Relaxed structures: HfZr3SnO10

In HfZr3SnO10, every Hf atom was replaced by Si, Ge, Nb or Ta. Each began in the structure of HfZr3SnO10, and the atoms and the lattice relaxed within its symmetry.

SiZr3SnO10 (R3m), unstable to distortion according to a learned potential, relaxed in PBEsol (VASP):
{"group": "R3m", "cell": {"a": 3.575, "c": 41.892}, "sites": [["O", "3a", 0, 0, 0.0418], ["O", "3a", 0, 0, 0.1494], ["O", "3a", 0, 0, 0.2551], ["O", "3a", 0, 0, 0.3446], ["O", "3a", 0, 0, 0.4477], ["O", "3a", 0, 0, 0.5531], ["O", "3a", 0, 0, 0.6561], ["O", "3a", 0, 0, 0.7449], ["O", "3a", 0, 0, 0.8507], ["O", "3a", 0, 0, 0.9577], ["Si", "3a", 0, 0, 0.9999], ["Sn", "3a", 0, 0, 0.606], ["Zr", "3a", 0, 0, 0.2013], ["Zr", "3a", 0, 0, 0.3937], ["Zr", "3a", 0, 0, 0.798]]}

GeZr3SnO10 (R3m), unstable to distortion according to a learned potential, relaxed in PBEsol (VASP):
{"group": "R3m", "cell": {"a": 3.561, "c": 43.186}, "sites": [["Ge", "3a", 0, 0, 0.0001], ["O", "3a", 0, 0, 0.0457], ["O", "3a", 0, 0, 0.1499], ["O", "3a", 0, 0, 0.2525], ["O", "3a", 0, 0, 0.3467], ["O", "3a", 0, 0, 0.4484], ["O", "3a", 0, 0, 0.5514], ["O", "3a", 0, 0, 0.6527], ["O", "3a", 0, 0, 0.7474], ["O", "3a", 0, 0, 0.8503], ["O", "3a", 0, 0, 0.9544], ["Sn", "3a", 0, 0, 0.3965], ["Zr", "3a", 0, 0, 0.201], ["Zr", "3a", 0, 0, 0.6033], ["Zr", "3a", 0, 0, 0.7995]]}

NbZr3SnO10 (R3m), unstable to distortion according to a learned potential, relaxed in PBEsol (VASP):
{"group": "R3m", "cell": {"a": 3.566, "c": 44.581}, "sites": [["Nb", "3a", 0, 0, 0.001], ["O", "3a", 0, 0, 0.0489], ["O", "3a", 0, 0, 0.1485], ["O", "3a", 0, 0, 0.2493], ["O", "3a", 0, 0, 0.3501], ["O", "3a", 0, 0, 0.4485], ["O", "3a", 0, 0, 0.5476], ["O", "3a", 0, 0, 0.6572], ["O", "3a", 0, 0, 0.7489], ["O", "3a", 0, 0, 0.8476], ["O", "3a", 0, 0, 0.9562], ["Sn", "3a", 0, 0, 0.5995], ["Zr", "3a", 0, 0, 0.1982], ["Zr", "3a", 0, 0, 0.3996], ["Zr", "3a", 0, 0, 0.7991]]}

TaZr3SnO10 (R3m), unstable to distortion according to a learned potential, relaxed in PBEsol (VASP):
{"group": "R3m", "cell": {"a": 3.577, "c": 44.814}, "sites": [["O", "3a", 0, 0, 0.0492], ["O", "3a", 0, 0, 0.1478], ["O", "3a", 0, 0, 0.2482], ["O", "3a", 0, 0, 0.3503], ["O", "3a", 0, 0, 0.4482], ["O", "3a", 0, 0, 0.5462], ["O", "3a", 0, 0, 0.6604], ["O", "3a", 0, 0, 0.7487], ["O", "3a", 0, 0, 0.8467], ["O", "3a", 0, 0, 0.9577], ["Sn", "3a", 0, 0, 0.5983], ["Ta", "3a", 0, 0, 0.0018], ["Zr", "3a", 0, 0, 0.1975], ["Zr", "3a", 0, 0, 0.4], ["Zr", "3a", 0, 0, 0.799]]}

GeZr3SnO10 (R3m), held on the lattice of HfZr3SnO10, relaxed in r2SCAN (VASP):
{"group": "R3m", "cell": {"a": 3.575, "c": 44.381}, "sites": [["Ge", "3a", 0, 0, 0.0003], ["O", "3a", 0, 0, 0.0453], ["O", "3a", 0, 0, 0.1499], ["O", "3a", 0, 0, 0.2529], ["O", "3a", 0, 0, 0.347], ["O", "3a", 0, 0, 0.4481], ["O", "3a", 0, 0, 0.5515], ["O", "3a", 0, 0, 0.6527], ["O", "3a", 0, 0, 0.7469], ["O", "3a", 0, 0, 0.85], ["O", "3a", 0, 0, 0.9551], ["Sn", "3a", 0, 0, 0.3961], ["Zr", "3a", 0, 0, 0.201], ["Zr", "3a", 0, 0, 0.6039], ["Zr", "3a", 0, 0, 0.7993]]}

GeZr3SnO10 (R3m), held on the lattice of HfZr3SnO10, relaxed in PBEsol (VASP):
{"group": "R3m", "cell": {"a": 3.559, "c": 44.377}, "sites": [["Ge", "3a", 0, 0, 0.9998], ["O", "3a", 0, 0, 0.0457], ["O", "3a", 0, 0, 0.1505], ["O", "3a", 0, 0, 0.2522], ["O", "3a", 0, 0, 0.3469], ["O", "3a", 0, 0, 0.4489], ["O", "3a", 0, 0, 0.5515], ["O", "3a", 0, 0, 0.6521], ["O", "3a", 0, 0, 0.7478], ["O", "3a", 0, 0, 0.8502], ["O", "3a", 0, 0, 0.9541], ["Sn", "3a", 0, 0, 0.3966], ["Zr", "3a", 0, 0, 0.201], ["Zr", "3a", 0, 0, 0.6029], ["Zr", "3a", 0, 0, 0.7999]]}
